Relaxed structures from a DFT study of interstitial Ni in BN (F-43m)

They can include metastable forms and reference structures, such as a clean host or a free molecule. Learned potentials proposed many of the starting structures, and made any amorphous part.

A periodic cell (B64N64Ni, charge +4), relaxed in HSE06:
129
Lattice="-7.2194 0 7.2194 0 7.2194 7.2194 -7.2194 7.2194 0" pbc="T T T"
B -3.583 3.586 0.024
B -5.439 5.442 0.024
B -1.78 0.025 1.766
B -3.597 1.818 1.789
B -5.413 3.612 1.808
B -1.806 3.595 1.797
B -7.207 5.427 1.789
B -3.612 5.413 1.817
B -5.429 7.219 1.797
N -2.709 2.705 2.695
N -4.514 4.511 2.702
N -6.319 6.316 2.695
N -8.122 8.122 2.686
B -3.547 0.063 3.553
B -5.415 1.818 3.609
B -1.818 1.798 3.581
B -7.207 3.61 3.609
B -3.615 3.608 3.605
B -0.058 3.554 3.552
B -5.416 5.409 3.605
B -1.814 5.406 3.613
B -8.962 5.477 3.553
B -7.226 7.207 3.581
B -3.62 7.21 3.613
B -5.472 8.966 3.552
N -4.515 2.704 4.506
N -6.321 4.51 4.505
N -2.711 4.505 4.507
N -8.124 6.319 4.504
N -4.52 6.313 4.507
N -9.925 8.12 4.503
N -6.349 8.093 4.507
N -8.151 9.896 4.506
B -5.455 0.032 5.433
B -7.22 1.805 5.418
B -3.622 1.81 5.409
B -8.993 3.57 5.434
B -5.417 3.608 5.407
B -1.832 3.602 5.413
B -7.215 5.403 5.409
B -3.615 5.41 5.405
B -9.006 7.238 5.408
B -5.423 7.192 5.413
B -1.809 7.217 5.416
B -7.303 8.942 5.407
B -5.827 10.417 5.371
B -3.619 8.986 5.455
B -7.258 12.626 5.454
B -10.699 5.541 5.577
N -6.321 2.704 6.308
N -8.127 4.507 6.311
N -4.515 4.51 6.309
N -6.325 6.306 6.315
N -2.708 6.317 6.306
N -9.864 6.38 6.35
N -11.738 8.117 6.311
N -8.142 8.102 6.328
N -4.529 8.101 6.331
N -9.938 9.92 6.315
N -8.144 11.715 6.331
N -6.414 9.83 6.449
B -5.428 1.803 7.208
B -7.222 3.597 7.208
B -3.621 3.608 7.2
B -8.993 5.407 7.248
B -5.416 5.404 7.2
B -1.803 5.429 7.2
B -7.221 7.199 7.226
B -3.596 7.223 7.2
B -10.837 7.252 7.247
B -9.045 9.023 7.226
B -5.418 8.98 7.265
B -7.265 10.826 7.265
N -8.127 2.702 8.106
N -9.917 4.517 8.125
N -6.318 4.507 8.114
N -11.728 6.327 8.125
N -8.117 6.308 8.133
N -4.506 6.325 8.104
N -13.542 8.117 8.106
N -9.935 8.127 8.133
N -6.325 8.104 8.138
N -2.704 8.127 8.104
N -11.738 9.926 8.114
N -8.14 9.92 8.138
N -4.516 9.926 8.111
N -9.92 11.738 8.104
N -6.318 11.728 8.111
N -8.117 13.54 8.104
B -3.53 5.495 8.922
B -7.233 1.791 8.991
B -5.446 3.579 8.975
B -7.234 5.392 9.005
B -9.033 7.211 9.039
B -5.395 7.26 8.981
B -10.853 9.01 9.004
B -7.226 9.019 9.045
B -8.985 10.849 8.982
N -8.122 4.503 9.921
N -9.93 6.314 9.932
N -6.339 6.333 9.901
N -11.741 8.122 9.92
N -8.129 8.115 9.94
N -4.505 8.128 9.912
N -13.548 9.916 9.903
N -9.912 9.906 9.901
N -6.319 9.925 9.922
N -8.116 11.739 9.912
N -11.711 11.753 9.871
N -9.905 13.558 9.896
B -5.274 5.705 10.551
B -10.541 10.97 10.552
B -7.24 7.232 10.85
B -9.012 9.004 10.85
N -8.116 6.299 11.732
N -9.946 8.128 11.732
N -6.322 8.122 11.725
N -8.123 9.923 11.725
N -9.891 11.723 11.711
N -11.742 13.573 11.709
Ni -11.833 11.632 11.798
N -11.923 9.803 11.861
N -13.661 11.541 11.861
N -8.124 8.12 13.525
N -9.939 9.925 13.525
N -13.538 13.525 13.525
N -11.601 11.862 13.622
B -7.228 7.225 14.431
B -9.019 9.016 14.431

A periodic cell (B64N64Ni, charge +4, net moment 2 μB), relaxed in HSE06:
129
Lattice="-7.2194 0 7.2194 0 7.2194 7.2194 -7.2194 7.2194 0" pbc="T T T"
B -3.581 3.595 0.016
B -5.432 5.447 0.017
B -0.02 1.785 1.777
B -1.808 3.598 1.795
B -5.428 7.213 1.795
N -2.714 2.707 2.695
N -4.514 4.511 2.7
N -6.321 6.308 2.696
N -8.13 8.114 2.694
B -5.461 8.949 3.548
B -3.575 0.051 3.575
B -5.417 1.818 3.598
B -1.823 1.797 3.584
B -3.615 3.609 3.596
B -0.067 3.56 3.551
B -8.993 5.44 3.58
B -5.417 5.408 3.595
B -1.816 5.409 3.603
B -7.231 7.2 3.585
B -3.614 7.203 3.602
N -4.515 2.708 4.51
N -6.319 4.51 4.51
N -2.713 4.507 4.51
N -8.122 6.316 4.506
N -4.517 6.309 4.51
N -9.925 8.129 4.506
N -6.34 8.091 4.498
N -8.152 9.902 4.499
B -5.786 10.452 5.27
B -5.444 0.042 5.429
B -3.616 1.814 5.407
B -8.992 3.582 5.434
B -5.417 3.609 5.403
B -1.829 3.603 5.41
B -7.214 5.408 5.406
B -3.616 5.407 5.404
B -0.047 5.407 5.444
B -8.994 7.25 5.4
B -5.421 7.195 5.408
B -1.809 7.21 5.411
B -7.287 8.956 5.384
B -3.607 8.973 5.439
B -10.673 5.569 5.579
N -6.321 2.706 6.318
N -8.119 4.511 6.322
N -4.516 4.509 6.319
N -6.321 6.31 6.318
N -2.711 6.311 6.316
N -11.734 8.128 6.322
N -8.124 8.119 6.319
N -4.519 8.101 6.323
N -9.935 9.923 6.32
N -8.146 11.722 6.33
N -9.845 6.4 6.36
N -6.37 9.862 6.373
B -5.425 1.806 7.213
B -7.22 3.601 7.212
B -3.619 3.608 7.21
B -8.986 5.418 7.244
B -5.417 5.408 7.207
B -1.816 5.415 7.214
B -7.215 7.213 7.216
B -3.606 7.21 7.21
B -0.013 7.22 7.213
B -10.828 7.258 7.244
B -9.032 9.029 7.217
B -5.408 8.992 7.234
B -1.804 9.012 7.213
B -7.252 10.833 7.236
N -8.13 2.701 8.112
N -9.913 4.52 8.127
N -6.322 4.508 8.123
N -11.725 6.332 8.128
N -8.114 6.317 8.13
N -4.513 6.317 8.12
N -13.543 8.113 8.112
N -9.927 8.129 8.129
N -6.316 8.122 8.121
N -2.711 8.12 8.112
N -11.738 9.924 8.127
N -8.125 9.927 8.125
N -4.514 9.932 8.104
N -9.93 11.729 8.125
N -6.314 11.73 8.105
N -8.125 13.532 8.113
B -5.448 3.583 8.995
B -10.828 5.416 9.025
B -7.236 5.405 9.002
B -3.571 5.45 8.984
B -9.025 7.218 9.025
B -1.799 7.226 9.002
B -5.405 7.255 8.987
B -10.839 9.004 9.003
B -7.219 9.025 9.023
B -3.606 9.031 9.006
B -9.003 10.832 8.999
B -5.414 10.831 9.012
B -7.219 12.635 9.009
N -8.131 4.508 9.916
N -9.927 6.314 9.928
N -6.351 6.353 9.891
N -11.737 8.105 9.913
N -8.123 8.119 9.933
N -4.511 8.136 9.912
N -13.555 9.906 9.908
N -9.899 9.891 9.895
N -6.316 9.93 9.92
N -11.736 11.74 9.902
N -8.119 11.73 9.918
N -9.922 13.543 9.918
B -5.4 5.628 10.639
B -10.69 10.755 10.707
B -7.242 7.239 10.838
B -9.006 8.999 10.835
B -7.213 10.828 10.819
N -8.123 6.306 11.732
N -9.931 8.113 11.731
N -6.325 8.131 11.73
N -11.789 9.81 11.738
N -8.12 9.921 11.73
N -9.869 11.716 11.728
N -11.741 13.626 11.714
N -13.659 11.628 11.785
Ni -11.806 11.701 11.856
B -7.222 9.026 12.631
N -8.126 8.117 13.53
N -9.935 9.922 13.527
N -13.54 13.53 13.526
N -11.586 11.888 13.644

A periodic cell (B64N64Ni, charge +3, net moment 1 μB), relaxed in DD-RSH-CAM:
129
Lattice="-7.2194 0 7.2194 0 7.2194 7.2194 -7.2194 7.2194 0" pbc="T T T"
B -3.578 3.587 0.031
B -5.436 5.448 0.032
B -0.02 1.785 1.776
B -5.413 3.612 1.804
B -1.807 3.592 1.8
B -3.607 5.418 1.821
B -5.432 7.216 1.799
N -2.713 2.705 2.693
N -4.513 4.512 2.699
N -6.321 6.311 2.693
N -8.13 8.113 2.689
B -0.075 3.56 3.55
B -5.462 8.95 3.545
B -3.58 0.042 3.577
B -5.415 1.816 3.606
B -1.826 1.792 3.585
B -7.212 3.61 3.607
B -3.615 3.608 3.604
B -8.993 5.437 3.582
B -5.418 5.409 3.604
B -1.816 5.409 3.611
B -7.233 7.199 3.585
B -3.615 7.207 3.61
N -4.515 2.706 4.505
N -6.32 4.51 4.505
N -2.713 4.506 4.505
N -8.121 6.316 4.501
N -4.518 6.312 4.504
N -9.926 8.124 4.501
N -6.342 8.092 4.491
N -8.157 9.898 4.492
B -5.819 10.433 5.243
B -5.44 0.036 5.427
B -7.221 1.805 5.417
B -3.618 1.812 5.409
B -8.991 3.586 5.432
B -5.417 3.608 5.409
B -1.832 3.604 5.412
B -7.213 5.408 5.408
B -3.616 5.409 5.409
B -0.05 5.399 5.442
B -8.994 7.249 5.397
B -5.419 7.195 5.41
B -1.811 7.21 5.417
B -7.293 8.951 5.377
B -3.615 8.977 5.438
B -10.653 5.567 5.566
N -6.32 2.705 6.311
N -8.117 4.51 6.318
N -4.516 4.509 6.311
N -6.321 6.311 6.312
N -2.713 6.311 6.31
N -11.735 8.126 6.317
N -8.124 8.12 6.316
N -4.52 8.103 6.319
N -9.935 9.923 6.314
N -8.147 11.722 6.327
N -9.841 6.402 6.365
N -6.367 9.87 6.375
B -5.426 1.806 7.214
B -7.219 3.598 7.213
B -3.619 3.61 7.209
B -8.979 5.417 7.248
B -5.415 5.408 7.207
B -1.817 5.416 7.215
B -7.211 7.213 7.217
B -3.606 7.21 7.211
B -0.013 7.218 7.214
B -10.829 7.263 7.247
B -9.033 9.033 7.219
B -5.404 8.992 7.237
B -1.805 9.01 7.215
B -7.254 10.838 7.24
N -8.13 2.7 8.108
N -9.906 4.526 8.134
N -6.321 4.507 8.115
N -11.718 6.338 8.134
N -8.11 6.319 8.128
N -4.512 6.317 8.112
N -13.543 8.113 8.108
N -9.926 8.133 8.128
N -6.315 8.122 8.118
N -2.711 8.118 8.109
N -11.739 9.925 8.117
N -8.125 9.928 8.122
N -4.512 9.931 8.108
N -9.931 11.731 8.116
N -6.315 11.731 8.109
N -8.125 13.532 8.109
B -5.443 3.587 8.989
B -7.234 5.402 9.002
B -3.577 5.444 8.981
B -9.025 7.219 9.033
B -1.8 7.223 9.003
B -5.402 7.253 8.988
B -10.843 9.009 9.004
B -7.218 9.028 9.03
B -3.605 9.027 9.012
B -9.002 10.838 8.999
B -7.221 12.637 9.015
N -8.133 4.507 9.911
N -9.925 6.318 9.928
N -6.348 6.351 9.886
N -11.738 8.108 9.91
N -8.123 8.121 9.93
N -4.509 8.132 9.91
N -13.555 9.908 9.903
N -9.899 9.896 9.892
N -6.317 9.928 9.919
N -11.733 11.741 9.888
N -8.119 11.732 9.915
N -9.923 13.541 9.914
B -5.401 5.608 10.633
B -10.692 10.776 10.691
B -7.24 7.237 10.843
B -9.007 9.003 10.842
N -8.124 6.306 11.729
N -9.934 8.117 11.729
N -6.324 8.127 11.728
N -11.8 9.816 11.739
N -8.119 9.921 11.729
N -9.868 11.724 11.729
N -11.739 13.613 11.713
N -13.667 11.627 11.773
Ni -11.809 11.694 11.887
N -8.127 8.117 13.526
N -9.937 9.925 13.525
N -13.536 13.524 13.523
N -11.557 11.907 13.706

A periodic cell (B64N64Ni, charge +2, net moment 2 μB), relaxed in DD-RSH-CAM:
129
Lattice="-7.2194 0 7.2194 0 7.2194 7.2194 -7.2194 7.2194 0" pbc="T T T"
B -0.007 0.008 0.009
B -1.797 1.798 0.009
B -3.588 3.588 0.04
B -5.436 5.437 0.04
B -1.798 0.007 1.8
B -3.603 1.807 1.808
B -0.006 1.799 1.8
B -5.413 3.612 1.815
B -1.806 3.604 1.808
B -7.218 5.422 1.808
B -3.611 5.414 1.815
B -5.421 7.218 1.808
N -2.707 2.708 2.707
N -4.512 4.513 2.707
N -6.317 6.318 2.707
N -8.122 8.123 2.706
B -3.589 0.038 3.59
B -5.414 1.815 3.612
B -1.807 1.807 3.605
B -7.21 3.611 3.612
B -3.61 3.611 3.612
B -0.038 3.59 3.591
B -8.986 5.436 3.591
B -5.414 5.415 3.612
B -1.814 5.415 3.612
B -7.217 7.219 3.605
B -3.61 7.211 3.612
B -5.435 8.987 3.589
N -4.512 2.709 4.511
N -6.316 4.513 4.511
N -2.708 4.513 4.511
N -8.114 6.325 4.511
N -4.512 6.317 4.511
N -9.921 8.129 4.511
N -6.322 8.116 4.511
N -8.129 9.921 4.511
B -5.436 0.038 5.436
B -7.217 1.807 5.423
B -3.611 1.815 5.415
B -8.985 3.589 5.439
B -5.414 3.611 5.415
B -1.814 3.611 5.415
B -7.21 5.415 5.415
B -3.61 5.415 5.415
B -0.038 5.437 5.438
B -8.997 7.247 5.409
B -5.413 7.212 5.415
B -1.806 7.218 5.423
B -7.246 8.999 5.409
B -3.587 8.987 5.437
B -10.689 5.545 5.555
B -5.551 10.7 5.557
N -6.317 2.708 6.316
N -8.113 4.512 6.324
N -4.512 4.513 6.315
N -6.316 6.318 6.316
N -2.707 6.318 6.316
N -11.732 8.129 6.322
N -8.121 8.123 6.315
N -4.511 8.116 6.322
N -9.927 9.928 6.316
N -8.13 11.734 6.323
N -9.877 6.367 6.366
N -6.366 9.878 6.366
B -5.42 1.807 7.219
B -7.217 3.604 7.22
B -3.611 3.611 7.212
B -8.996 5.408 7.248
B -5.413 5.415 7.211
B -1.807 5.422 7.22
B -10.837 7.246 7.247
B -7.216 7.217 7.217
B -3.603 7.219 7.219
B -9.027 9.028 7.217
B -5.407 8.999 7.247
B -7.247 10.838 7.248
N -8.121 2.707 8.122
N -9.92 4.512 8.128
N -6.324 4.512 8.114
N -11.732 6.324 8.128
N -8.122 6.317 8.121
N -4.511 6.325 8.113
N -13.537 8.123 8.121
N -9.927 8.122 8.12
N -6.316 8.123 8.12
N -2.706 8.122 8.122
N -11.732 9.921 8.114
N -8.122 9.928 8.121
N -4.511 9.921 8.129
N -9.92 11.733 8.114
N -6.324 11.733 8.129
N -8.122 13.538 8.122
B -5.435 3.591 8.988
B -7.247 5.409 8.998
B -3.589 5.436 8.988
B -9.028 7.217 9.028
B -5.408 7.248 8.998
B -10.836 8.997 8.998
B -7.216 9.029 9.028
B -8.998 10.837 8.999
N -11.733 11.733 9.834
N -8.129 4.512 9.919
N -9.927 6.317 9.926
N -6.369 6.369 9.875
N -11.732 8.115 9.919
N -8.122 8.123 9.926
N -4.511 8.13 9.919
N -13.537 9.926 9.925
N -9.876 9.876 9.876
N -6.316 9.928 9.926
N -8.115 11.733 9.92
N -9.925 13.538 9.925
B -5.552 5.559 10.693
B -10.693 10.682 10.697
B -7.247 7.248 10.838
B -8.996 8.997 10.838
N -8.13 6.325 11.732
N -9.919 8.115 11.732
N -6.324 8.13 11.732
N -11.725 9.837 11.727
N -8.114 9.921 11.732
N -13.628 11.734 11.732
Ni -11.732 11.733 11.728
N -9.834 11.732 11.735
N -11.736 13.629 11.728
N -8.122 8.123 13.537
N -9.924 9.925 13.538
N -13.538 13.539 13.538
N -11.732 11.731 13.626

A periodic cell (B64N64Ni, charge +1, net moment 1 μB), relaxed in DD-RSH-CAM:
129
Lattice="-7.2194 0 7.2194 0 7.2194 7.2194 -7.2194 7.2194 0" pbc="T T T"
N -6.253 6.419 2.598
N -2.703 2.696 2.695
N -4.468 4.51 2.667
N -8.12 8.123 2.684
B -5.17 5.554 3.466
B -1.804 1.801 3.599
B -3.593 3.595 3.606
Ni -6.902 5.076 3.6
B -7.22 7.289 3.595
N -4.502 2.693 4.504
N -2.696 4.5 4.496
N -8.148 6.34 4.512
N -4.459 6.337 4.498
N -9.923 8.113 4.496
N -6.305 8.12 4.496
N -8.113 9.914 4.494
N -6.24 4.448 4.919
B -3.582 5.395 5.412
B -9.028 7.218 5.41
B -5.406 7.217 5.409
B -10.817 9.007 5.399
B -7.215 9.015 5.402
B -9.016 10.812 5.397
B -5.341 3.535 5.515
B -7.182 5.376 5.603
N -6.305 2.651 6.345
N -4.457 4.496 6.347
N -9.918 6.301 6.3
N -2.697 6.307 6.3
N -11.72 8.105 6.296
N -8.112 8.108 6.3
N -4.504 8.114 6.303
N -9.915 9.909 6.296
N -6.309 9.913 6.294
N -8.116 11.717 6.292
N -8.143 4.487 6.356
N -6.295 6.336 6.359
B -7.212 3.576 7.236
B -9.027 5.399 7.222
B -5.384 5.403 7.237
B -1.808 5.397 7.186
B -10.811 7.208 7.189
B -7.208 7.218 7.222
B -3.601 7.209 7.208
B -12.623 8.999 7.212
B -9.018 9 7.188
B -5.409 9.014 7.205
B -10.809 10.813 7.212
B -7.219 10.803 7.181
N -8.119 2.688 8.118
N -9.919 4.499 8.105
N -6.304 4.495 8.114
N -11.707 6.31 8.082
N -8.114 6.305 8.109
N -4.496 6.309 8.119
N -13.523 8.118 8.091
N -9.916 8.105 8.097
N -6.309 8.108 8.105
N -2.703 8.113 8.108
N -11.719 9.909 8.106
N -8.122 9.896 8.08
N -4.511 9.921 8.108
N -9.929 11.713 8.09
N -6.308 11.718 8.074
N -8.124 13.535 8.077
B -12.588 7.258 8.948
B -9.072 10.775 8.945
B -7.225 12.627 8.864
B -7.208 1.799 9.006
B -9.017 3.597 9.017
B -10.79 5.409 8.979
B -7.21 5.401 9.013
B -3.609 5.399 9.007
B -9.014 7.203 9.001
B -5.406 7.207 9.017
B -1.804 7.215 9.006
B -10.822 9.009 8.998
B -7.219 8.978 8.977
B -3.607 9.017 9.014
B -12.622 10.811 9.01
B -5.413 10.821 8.999
N -8.233 11.662 9.806
N -8.113 4.499 9.912
N -9.911 6.309 9.903
N -6.308 6.303 9.911
N -11.708 8.12 9.899
N -8.119 8.1 9.902
N -4.506 8.113 9.915
N -13.526 9.913 9.91
N -9.932 9.897 9.898
N -6.32 9.874 9.883
N -11.724 11.716 9.909
N -9.933 13.531 9.904
B -7.369 10.573 10.671
B -9.012 5.402 10.812
B -10.79 7.234 10.808
B -7.212 7.202 10.812
B -3.611 7.214 10.818
B -12.618 9.019 10.808
B -9.044 8.979 10.806
B -5.405 9.002 10.826
B -14.43 10.817 10.814
B -10.83 10.809 10.807
B -12.626 12.62 10.813
B -9.101 12.631 10.813
N -8.114 6.304 11.712
N -9.918 8.109 11.713
N -6.31 8.106 11.714
N -11.722 9.913 11.712
N -8.146 9.869 11.713
N -13.528 11.718 11.713
N -9.928 11.715 11.714
N -11.725 13.523 11.714
B -7.211 5.401 12.612
B -9.014 7.204 12.617
B -10.823 9.013 12.62
B -7.204 8.994 12.63
B -12.626 10.817 12.613
B -9.024 10.817 12.626
B -10.826 12.624 12.62
B -12.623 14.426 12.616
N -8.117 8.108 13.517
N -9.922 9.914 13.521
N -11.722 11.719 13.513
N -13.527 13.525 13.512
B -7.207 7.218 14.405
B -9.018 9.012 14.427
B -10.823 10.819 14.423
B -12.613 12.629 14.4

A periodic cell (B64N64Ni), relaxed in DD-RSH-CAM:
129
Lattice="-7.2194 0 7.2194 0 7.2194 7.2194 -7.2194 7.2194 0" pbc="T T T"
B -3.603 3.575 0.037
B -5.407 5.412 0.01
B -5.42 3.611 1.809
B -1.805 3.596 1.818
B -3.611 5.408 1.814
B -5.423 7.208 1.807
B -7.236 9.006 1.812
N -2.714 2.701 2.712
N -4.516 4.509 2.711
N -6.321 6.311 2.712
N -8.131 8.11 2.714
B -7.219 3.599 3.624
B -3.617 3.604 3.615
B -0.016 3.605 3.61
B -5.42 5.41 3.616
B -1.813 5.412 3.615
B -7.216 7.224 3.62
B -3.617 7.214 3.613
B -9.035 9.015 3.616
B -5.443 8.998 3.607
B -8.929 5.406 3.685
N -4.521 2.705 4.514
N -6.318 4.507 4.521
N -2.715 4.509 4.514
N -8.085 6.343 4.533
N -4.517 6.314 4.514
N -9.947 8.118 4.516
N -6.323 8.118 4.514
N -8.131 9.923 4.513
B -5.461 0.037 5.426
B -3.622 1.798 5.421
B -5.42 3.6 5.423
B -1.813 3.606 5.417
B -7.201 5.409 5.443
B -3.616 5.41 5.42
B -0.02 5.418 5.43
B -9.024 7.223 5.424
B -5.417 7.219 5.419
B -1.813 7.215 5.423
B -7.222 9.03 5.416
B -3.608 9.014 5.416
B -8.931 3.531 5.49
B -10.583 5.253 5.676
N -6.318 2.693 6.323
N -4.519 4.506 6.318
N -6.313 6.32 6.325
N -2.715 6.313 6.32
N -11.74 8.117 6.322
N -8.124 8.131 6.318
N -4.516 8.123 6.316
N -9.933 9.922 6.315
N -6.314 9.94 6.309
N -8.131 11.73 6.319
N -8.063 4.489 6.378
N -9.889 6.34 6.384
B -7.205 3.597 7.241
B -3.619 3.595 7.212
B -5.424 5.409 7.221
B -10.833 7.221 7.233
B -7.224 7.225 7.22
B -3.617 7.219 7.221
B -12.64 9.005 7.214
B -9.03 9.027 7.221
B -5.418 9.032 7.215
B -1.808 8.999 7.237
B -7.221 10.834 7.22
B -9.027 12.628 7.22
B -7.226 14.425 7.229
B -8.984 5.408 7.265
N -8.125 2.69 8.133
N -9.918 4.5 8.141
N -6.335 4.501 8.112
N -11.732 6.312 8.127
N -8.122 6.321 8.131
N -4.525 6.318 8.111
N -13.545 8.107 8.126
N -9.933 8.12 8.122
N -6.329 8.134 8.109
N -2.714 8.113 8.127
N -11.748 9.897 8.097
N -8.128 9.933 8.122
N -4.514 9.921 8.129
N -9.925 11.721 8.105
N -6.32 11.732 8.124
N -8.128 13.526 8.127
B -5.471 3.573 8.974
B -7.241 5.415 9.013
B -3.62 5.393 8.963
B -9.034 7.222 9.029
B -5.433 7.237 9.006
B -10.841 8.999 9.003
B -7.23 9.033 9.023
B -3.622 9.029 9.019
B -9.032 10.832 9.029
B -7.224 12.629 9.032
B -9.031 14.432 9.027
N -11.794 11.639 9.761
N -8.13 4.509 9.928
N -9.932 6.315 9.93
N -6.385 6.342 9.878
N -11.741 8.11 9.923
N -8.142 8.134 9.923
N -4.535 8.165 9.889
N -13.562 9.907 9.922
N -9.931 9.902 9.91
N -6.328 9.934 9.925
N -8.12 11.724 9.942
N -9.928 13.552 9.902
B -10.972 10.662 10.669
B -5.595 5.535 10.849
B -7.256 7.247 10.828
B -3.681 7.293 10.811
B -9.03 9.02 10.841
B -5.438 9.039 10.828
Ni -10.987 12.378 11.197
N -11.961 13.757 11.619
N -8.136 6.321 11.733
N -9.933 8.118 11.733
N -6.364 8.157 11.737
N -11.759 9.892 11.712
N -8.103 9.895 11.746
N -13.57 11.748 11.734
N -9.632 11.735 11.976
B -7.226 9.016 12.638
B -12.62 10.844 12.624
N -8.127 8.107 13.546
N -13.546 13.53 13.545
N -9.917 9.891 13.561
N -11.699 11.7 13.591

A periodic cell (B64N64Ni, charge -1, net moment 1 μB), relaxed in DD-RSH-CAM:
129
Lattice="-7.2194 0 7.2194 0 7.2194 7.2194 -7.2194 7.2194 0" pbc="T T T"
B -3.608 3.594 0.033
B -5.453 5.413 0.044
B -1.809 3.601 1.828
B -3.617 5.409 1.827
B -5.428 7.219 1.821
B -7.229 9.02 1.816
N -2.715 2.698 2.716
N -4.523 4.505 2.716
N -6.328 6.313 2.713
N -8.134 8.115 2.713
B -3.619 3.601 3.615
B -5.427 5.408 3.614
B -1.808 5.412 3.614
B -7.234 7.21 3.617
B -3.617 7.219 3.614
B -9.038 9.013 3.618
B -5.418 9.025 3.618
B -7.221 10.829 3.618
N -4.527 2.703 4.511
N -6.323 4.501 4.51
N -2.714 4.508 4.513
N -8.13 6.293 4.513
N -4.52 6.312 4.514
N -9.955 8.118 4.514
N -6.326 8.117 4.512
N -8.13 9.921 4.513
B -3.628 1.797 5.421
B -5.427 3.601 5.418
B -1.812 3.603 5.415
B -7.229 5.399 5.422
B -3.618 5.409 5.417
B -0.004 5.419 5.421
B -9.06 7.195 5.43
B -5.425 7.216 5.416
B -1.808 7.22 5.418
B -7.227 9.019 5.416
B -3.608 9.021 5.422
B -10.678 5.253 5.965
N -6.325 2.703 6.324
N -8.111 4.503 6.328
N -4.522 4.507 6.313
N -6.326 6.31 6.311
N -2.714 6.314 6.312
N -11.748 8.128 6.328
N -8.132 8.113 6.309
N -4.518 8.117 6.311
N -9.937 9.92 6.312
N -6.322 9.925 6.309
N -8.129 11.729 6.311
N -9.894 6.383 6.472
B -5.424 1.804 7.224
B -7.224 3.606 7.224
B -3.619 3.599 7.214
B -5.429 5.409 7.216
B -1.808 5.41 7.214
B -7.231 7.21 7.216
B -3.617 7.221 7.215
B -0.01 7.216 7.226
B -9.034 9.014 7.213
B -5.418 9.024 7.215
B -1.814 9.016 7.224
B -7.222 10.827 7.212
B -9.022 5.4 7.252
B -10.841 7.245 7.263
N -8.128 2.7 8.132
N -6.328 4.506 8.117
N -8.118 6.309 8.134
N -4.527 6.319 8.099
N -13.548 8.122 8.131
N -9.937 8.127 8.133
N -6.329 8.123 8.103
N -2.713 8.119 8.117
N -11.742 9.919 8.115
N -8.122 9.915 8.101
N -4.517 9.91 8.135
N -9.928 11.719 8.099
N -6.336 11.73 8.133
N -8.128 13.533 8.114
N -9.927 4.499 8.172
N -11.749 6.322 8.152
B -5.422 3.607 9.016
B -7.238 5.416 9.014
B -3.618 5.41 8.984
B -9.03 7.213 9.025
B -5.435 7.227 9.003
B -1.815 7.214 9.017
B -10.832 9.005 9.01
B -7.226 9.018 9.014
B -3.623 9.03 9.013
B -9.017 10.809 8.998
B -5.421 10.823 9.024
B -7.214 12.625 9.01
N -8.125 4.506 9.935
N -9.933 6.315 9.935
N -6.376 6.325 9.875
N -11.741 8.119 9.931
N -8.131 8.114 9.915
N -4.532 8.168 9.875
N -13.541 9.925 9.932
N -9.921 9.862 9.865
N -6.322 9.923 9.914
N -11.742 11.723 9.864
N -8.071 11.714 9.865
N -9.931 13.534 9.865
B -5.512 5.488 10.809
B -7.24 7.232 10.821
B -3.694 7.302 10.809
B -9.014 9.005 10.82
B -5.44 9.031 10.821
B -10.76 10.728 10.791
B -7.213 10.805 10.82
B -8.938 12.554 10.791
N -9.641 11.433 11.525
Ni -10.83 12.609 11.52
N -12.011 13.804 11.576
N -8.13 6.318 11.732
N -9.929 8.115 11.73
N -6.372 8.163 11.736
N -11.72 9.921 11.732
N -8.082 9.874 11.733
N -13.546 11.746 11.733
B -5.477 7.269 12.638
B -7.229 9.021 12.63
B -8.991 10.783 12.644
B -12.622 10.851 12.649
N -8.13 8.116 13.544
N -9.931 9.903 13.548
N -13.556 13.54 13.548
N -11.809 11.687 13.691
